Relaxed structures: HfPdNiAl

One point defect at a time was put into HfPdNiAl: Ni vacancy; Pd-on-Hf antisite. The perfect cell has 32 atoms. Its lattice was held, and the atoms relaxed.

A neutral Ni vacancy in HfPdNiAl (P63mc), 32-atom cell, relaxed in r2SCAN:
{"group": "P3m1", "cell": {"a": 8.32, "c": 8.298}, "sites": [["Al", "1b", "1/3", "2/3", 0.2679], ["Al", "1b", "1/3", "2/3", 0.7723], ["Al", "3d", 0.3329, 0.1665, 0.2592], ["Al", "3d", 0.3346, 0.1673, 0.7611], ["Hf", "1a", 0, 0, 0.4991], ["Hf", "1c", "2/3", "1/3", 0.9994], ["Hf", "3d", 0.0062, 0.5031, 0.5032], ["Hf", "3d", 0.1655, 0.3309, 0.9991], ["Ni", "1a", 0, 0, 0.8345], ["Ni", "3d", 0.1663, 0.3327, 0.3357], ["Ni", "3d", 0.5011, 0.0021, 0.8357], ["Pd", "1a", 0, 0, 0.1642], ["Pd", "1c", "2/3", "1/3", 0.6553], ["Pd", "3d", 0.0007, 0.5004, 0.1654], ["Pd", "3d", 0.1672, 0.3344, 0.6652]]}

A neutral Ni vacancy in HfPdNiAl (P63mc), 32-atom cell, relaxed in PBEsol:
{"group": "P3m1", "cell": {"a": 8.303, "c": 8.22}, "sites": [["Al", "1c", "2/3", "1/3", 0.2269], ["Al", "1c", "2/3", "1/3", 0.7341], ["Al", "3d", 0.1655, 0.3309, 0.7388], ["Al", "3d", 0.166, 0.332, 0.2395], ["Hf", "1a", 0, 0, 0.0006], ["Hf", "1b", "1/3", "2/3", 0.5001], ["Hf", "3d", 0.0039, 0.502, 0], ["Hf", "3d", 0.3403, 0.1702, 0.497], ["Ni", "1b", "1/3", "2/3", 0.1652], ["Ni", "3d", 0.0007, 0.5003, 0.6644], ["Ni", "3d", 0.3311, 0.1656, 0.1648], ["Pd", "1a", 0, 0, 0.3462], ["Pd", "1b", "1/3", "2/3", 0.8345], ["Pd", "3d", 0.3347, 0.1674, 0.8359], ["Pd", "3d", 0.5005, 0.001, 0.3348]]}

A neutral Ni vacancy in HfPdNiAl (P63mc), 32-atom cell, relaxed in r2SCAN+rVV10:
{"group": "P3m1", "cell": {"a": 8.298, "c": 8.269}, "sites": [["Al", "1c", "2/3", "1/3", 0.2275], ["Al", "1c", "2/3", "1/3", 0.7324], ["Al", "3d", 0.166, 0.3321, 0.2389], ["Al", "3d", 0.1665, 0.3329, 0.74], ["Hf", "1a", 0, 0, 0.0005], ["Hf", "1b", "1/3", "2/3", 0.5007], ["Hf", "3d", 0.0027, 0.5014, 0.0007], ["Hf", "3d", 0.3395, 0.1697, 0.497], ["Ni", "1b", "1/3", "2/3", 0.1654], ["Ni", "3d", 0.0006, 0.5003, 0.6643], ["Ni", "3d", 0.3312, 0.1656, 0.1644], ["Pd", "1a", 0, 0, 0.3454], ["Pd", "1b", "1/3", "2/3", 0.8356], ["Pd", "3d", 0.3342, 0.1671, 0.8351], ["Pd", "3d", 0.5005, 0.0011, 0.3349]]}

A neutral Pd-on-Hf antisite in HfPdNiAl (P63mc), 32-atom cell, relaxed in r2SCAN:
{"group": "P3m1", "cell": {"a": 8.32, "c": 8.298}, "sites": [["Al", "1b", "1/3", "2/3", 0.2634], ["Al", "1b", "1/3", "2/3", 0.7618], ["Al", "3d", 0.3326, 0.1663, 0.2575], ["Al", "3d", 0.3391, 0.1696, 0.78], ["Hf", "1a", 0, 0, 0.4998], ["Hf", "3d", 0.1684, 0.3367, 0.0004], ["Hf", "3d", 0.5001, 0.0001, 0.4993], ["Ni", "1a", 0, 0, 0.8375], ["Ni", "1c", "2/3", "1/3", 0.3291], ["Ni", "3d", 0.005, 0.5025, 0.8336], ["Ni", "3d", 0.1662, 0.3324, 0.3353], ["Pd", "1a", 0, 0, 0.163], ["Pd", "1c", "2/3", "1/3", 0.6606], ["Pd", "1c", "2/3", "1/3", 0.9885], ["Pd", "3d", 0.1649, 0.3298, 0.6636], ["Pd", "3d", 0.5003, 0.0006, 0.1629]]}

A neutral Pd-on-Hf antisite in HfPdNiAl (P63mc), 32-atom cell, relaxed in PBEsol:
{"group": "P3m1", "cell": {"a": 8.303, "c": 8.22}, "sites": [["Al", "1a", 0, 0, 0.241], ["Al", "1a", 0, 0, 0.7359], ["Al", "3d", 0.0059, 0.503, 0.218], ["Al", "3d", 0.5002, 0.0005, 0.7441], ["Hf", "1c", "2/3", "1/3", 0.5], ["Hf", "3d", 0.1673, 0.3346, 0.5001], ["Hf", "3d", 0.3287, 0.1643, 0.9992], ["Ni", "1b", "1/3", "2/3", 0.6708], ["Ni", "1c", "2/3", "1/3", 0.1628], ["Ni", "3d", 0.164, 0.328, 0.1666], ["Ni", "3d", 0.3342, 0.1671, 0.6648], ["Pd", "1b", "1/3", "2/3", 0.0099], ["Pd", "1b", "1/3", "2/3", 0.339], ["Pd", "1c", "2/3", "1/3", 0.8377], ["Pd", "3d", 0.167, 0.334, 0.8375], ["Pd", "3d", 0.3371, 0.1686, 0.3367]]}

A neutral Pd-on-Hf antisite in HfPdNiAl (P63mc), 32-atom cell, relaxed in r2SCAN+rVV10:
{"group": "P3m1", "cell": {"a": 8.298, "c": 8.269}, "sites": [["Al", "1c", "2/3", "1/3", 0.2383], ["Al", "1c", "2/3", "1/3", 0.7367], ["Al", "3d", 0.1638, 0.3275, 0.2196], ["Al", "3d", 0.167, 0.334, 0.7425], ["Hf", "1b", "1/3", "2/3", 0.5001], ["Hf", "3d", 0.3331, 0.1666, 0.5006], ["Hf", "3d", 0.5018, 0.0035, 0.9995], ["Ni", "1a", 0, 0, 0.6711], ["Ni", "1b", "1/3", "2/3", 0.1625], ["Ni", "3d", 0.0009, 0.5004, 0.6647], ["Ni", "3d", 0.3382, 0.1691, 0.1662], ["Pd", "1a", 0, 0, 0.0111], ["Pd", "1a", 0, 0, 0.3394], ["Pd", "1b", "1/3", "2/3", 0.8372], ["Pd", "3d", 0.0036, 0.5018, 0.3365], ["Pd", "3d", 0.3324, 0.1662, 0.8375]]}
